Relaxed structures: VO2

In VO2, a fraction x of the V atoms was replaced by Hf. Every composition used one cell of 12 atoms with 4 of these sites, and the atoms and the lattice relaxed.

HfV3O8 (Immm), spin-polarized, relaxed in r2SCAN:
{"group": "Immm", "cell": {"a": 6.008, "b": 6.424, "c": 6.494}, "sites": [["Hf", "2c", 0, 0, 0.5], ["O", "4i", 0, 0, 0.1855], ["O", "4j", 0, 0.5, 0.2996], ["O", "8n", 0.2362, 0.293, 0], ["V", "2d", 0, 0.5, 0], ["V", "4e", 0.2489, 0.5, 0.5]]}

HfV3O8 (Immm), spin-polarized, relaxed in PBEsol:
{"group": "Immm", "cell": {"a": 5.859, "b": 6.455, "c": 6.545}, "sites": [["Hf", "2c", 0, 0, 0.5], ["O", "4i", 0, 0, 0.1865], ["O", "4j", 0, 0.5, 0.3011], ["O", "8n", 0.2318, 0.2948, 0], ["V", "2d", 0, 0.5, 0], ["V", "4e", 0.2439, 0.5, 0.5]]}

HfV3O8 (Immm), spin-polarized, relaxed in HSE06:
{"group": "Immm", "cell": {"a": 6.071, "b": 6.376, "c": 6.445}, "sites": [["Hf", "2c", 0, 0, 0.5], ["O", "4i", 0, 0, 0.1853], ["O", "4j", 0, 0.5, 0.297], ["O", "8n", 0.2373, 0.2932, 0], ["V", "2d", 0, 0.5, 0], ["V", "4e", 0.2454, 0, 0]]}

HfVO4 (I41md), spin-polarized, relaxed in HSE06:
{"group": "I4_1md", "cell": {"a": 6.637, "c": 6.081}, "sites": [["Hf", "4a", 0, 0, 0.0033], ["O", "8b", 0, 0.3031, 0.5163], ["O", "8b", 0, 0.3081, 0.9797], ["V", "4a", 0, 0, 0.5046]]}

Hf3VO8 (Immm), spin-polarized, relaxed in r2SCAN:
{"group": "Immm", "cell": {"a": 6.321, "b": 6.692, "c": 6.739}, "sites": [["Hf", "2a", 0, 0, 0], ["Hf", "4f", 0.2487, 0.5, 0], ["O", "4g", 0, 0.3045, 0], ["O", "4h", 0, 0.209, 0.5], ["O", "8m", 0.2381, 0.5, 0.3087], ["V", "2b", 0, 0.5, 0.5]]}

Hf3VO8 (Immm), spin-polarized, relaxed in PBEsol:
{"group": "Immm", "cell": {"a": 6.262, "b": 6.717, "c": 6.723}, "sites": [["Hf", "2b", 0, 0.5, 0.5], ["Hf", "4f", 0.2499, 0.5, 0], ["O", "4g", 0, 0.295, 0], ["O", "4h", 0, 0.1971, 0.5], ["O", "8m", 0.2335, 0, 0.1899], ["V", "2a", 0, 0, 0]]}

Hf3VO8 (Immm), spin-polarized, relaxed in HSE06:
{"group": "Immm", "cell": {"a": 6.322, "b": 6.685, "c": 6.731}, "sites": [["Hf", "2a", 0, 0, 0], ["Hf", "4f", 0.2486, 0.5, 0], ["O", "4g", 0, 0.3048, 0], ["O", "4h", 0, 0.2089, 0.5], ["O", "8m", 0.2368, 0.5, 0.3098], ["V", "2b", 0, 0.5, 0.5]]}
